Relaxed structures: Al2PAs

A uniaxial stress strained Al2PAs along [0001]. Positive strain is tensile. Indices refer to the conventional cell of the ordered crystal (P3m1). On the cubic axes of the simpler crystal in which P and As aren't told apart, [0001] is of the type <111>. The atoms and the rest of the lattice relaxed, so that the only stress is the imposed one.

Al2PAs (P3m1), +1% uniaxial strain along [0001], relaxed in LDA:
{"group": "P3m1", "cell": {"a": 3.903, "c": 19.346}, "sites": [["Al", "1a", 0, 0, 0.5066], ["Al", "1a", 0, 0, 0.9928], ["Al", "1b", "1/3", "2/3", 0.1641], ["Al", "1b", "1/3", "2/3", 0.6686], ["Al", "1c", "2/3", "1/3", 0.3353], ["Al", "1c", "2/3", "1/3", 0.8308], ["As", "1a", 0, 0, 0.3801], ["As", "1b", "1/3", "2/3", 0.0377], ["As", "1c", "2/3", "1/3", 0.2089], ["P", "1a", 0, 0, 0.8705], ["P", "1b", "1/3", "2/3", 0.5463], ["P", "1c", "2/3", "1/3", 0.7084]]}

Al2PAs (P3m1), +2% uniaxial strain along [0001], relaxed in LDA:
{"group": "P3m1", "cell": {"a": 3.895, "c": 19.538}, "sites": [["Al", "1a", 0, 0, 0.5063], ["Al", "1a", 0, 0, 0.9925], ["Al", "1b", "1/3", "2/3", 0.1638], ["Al", "1b", "1/3", "2/3", 0.6684], ["Al", "1c", "2/3", "1/3", 0.335], ["Al", "1c", "2/3", "1/3", 0.8305], ["As", "1a", 0, 0, 0.3804], ["As", "1b", "1/3", "2/3", 0.0379], ["As", "1c", "2/3", "1/3", 0.2091], ["P", "1a", 0, 0, 0.8708], ["P", "1b", "1/3", "2/3", 0.5465], ["P", "1c", "2/3", "1/3", 0.7087]]}

Al2PAs (P3m1), +3% uniaxial strain along [0001], relaxed in LDA:
{"group": "P3m1", "cell": {"a": 3.887, "c": 19.729}, "sites": [["Al", "1a", 0, 0, 0.5061], ["Al", "1a", 0, 0, 0.9923], ["Al", "1b", "1/3", "2/3", 0.1635], ["Al", "1b", "1/3", "2/3", 0.6681], ["Al", "1c", "2/3", "1/3", 0.3348], ["Al", "1c", "2/3", "1/3", 0.8303], ["As", "1a", 0, 0, 0.3806], ["As", "1b", "1/3", "2/3", 0.0382], ["As", "1c", "2/3", "1/3", 0.2094], ["P", "1a", 0, 0, 0.8711], ["P", "1b", "1/3", "2/3", 0.5468], ["P", "1c", "2/3", "1/3", 0.709]]}

Al2PAs (P3m1), +3% uniaxial strain along [0001], other dimensions held, relaxed in LDA:
{"group": "P3m1", "cell": {"a": 3.911, "c": 19.729}, "sites": [["Al", "1a", 0, 0, 0.5062], ["Al", "1a", 0, 0, 0.9924], ["Al", "1b", "1/3", "2/3", 0.1637], ["Al", "1b", "1/3", "2/3", 0.6683], ["Al", "1c", "2/3", "1/3", 0.3349], ["Al", "1c", "2/3", "1/3", 0.8304], ["As", "1a", 0, 0, 0.3804], ["As", "1b", "1/3", "2/3", 0.038], ["As", "1c", "2/3", "1/3", 0.2092], ["P", "1a", 0, 0, 0.8709], ["P", "1b", "1/3", "2/3", 0.5467], ["P", "1c", "2/3", "1/3", 0.7088]]}
